Relaxed structures: Cd2LaPt

In Cd2LaPt, every La atom was replaced by Y or Lu. Each began in the structure of Cd2LaPt, and the atoms and the lattice relaxed within its symmetry.

Cd2LaPt (Cmcm), relaxed in r2SCAN+SOC:
{"group": "Cmcm", "cell": {"a": 4.298, "b": 10.117, "c": 8.567}, "sites": [["Cd", "8f", 0, 0.3548, 0.5479], ["La", "4c", 0, 0.0659, 0.75], ["Pt", "4c", 0, 0.2224, 0.25]]}

Cd2YPt (Cmcm), relaxed in PBEsol:
{"group": "Cmcm", "cell": {"a": 4.111, "b": 9.771, "c": 8.405}, "sites": [["Cd", "8f", 0, 0.3591, 0.5479], ["Pt", "4c", 0, 0.2287, 0.25], ["Y", "4c", 0, 0.066, 0.75]]}

Cd2YPt (Cmcm), relaxed in r2SCAN+SOC:
{"group": "Cmcm", "cell": {"a": 4.137, "b": 9.851, "c": 8.51}, "sites": [["Cd", "8f", 0, 0.3585, 0.5476], ["Pt", "4c", 0, 0.2289, 0.25], ["Y", "4c", 0, 0.0664, 0.75]]}

Cd2LuPt (Cmcm), relaxed in PBEsol:
{"group": "Cmcm", "cell": {"a": 3.988, "b": 9.649, "c": 8.563}, "sites": [["Cd", "8f", 0, 0.3595, 0.5456], ["Lu", "4c", 0, 0.0648, 0.75], ["Pt", "4c", 0, 0.2312, 0.25]]}

Cd2LuPt (Cmcm), relaxed in r2SCAN+SOC:
{"group": "Cmcm", "cell": {"a": 4.007, "b": 9.678, "c": 8.694}, "sites": [["Cd", "8f", 0, 0.3588, 0.5455], ["Lu", "4c", 0, 0.0646, 0.75], ["Pt", "4c", 0, 0.2323, 0.25]]}

Cd2LuPt (Cmcm), held on the lattice of Cd2LaPt, relaxed in r2SCAN:
{"group": "Cmcm", "cell": {"a": 4.303, "b": 10.111, "c": 8.581}, "sites": [["Cd", "8f", 0, 0.3585, 0.5521], ["Lu", "4c", 0, 0.0702, 0.75], ["Pt", "4c", 0, 0.2355, 0.25]]}

Cd2LuPt (Cmcm), held on the lattice of Cd2LaPt, relaxed in PBEsol:
{"group": "Cmcm", "cell": {"a": 4.259, "b": 10.014, "c": 8.455}, "sites": [["Cd", "8f", 0, 0.359, 0.5516], ["Lu", "4c", 0, 0.0699, 0.75], ["Pt", "4c", 0, 0.2328, 0.25]]}

Cd2LuPt (Cmcm), held on the lattice of Cd2LaPt, relaxed in r2SCAN+SOC:
{"group": "Cmcm", "cell": {"a": 4.298, "b": 10.117, "c": 8.567}, "sites": [["Cd", "8f", 0, 0.3585, 0.5522], ["Lu", "4c", 0, 0.0705, 0.75], ["Pt", "4c", 0, 0.2355, 0.25]]}
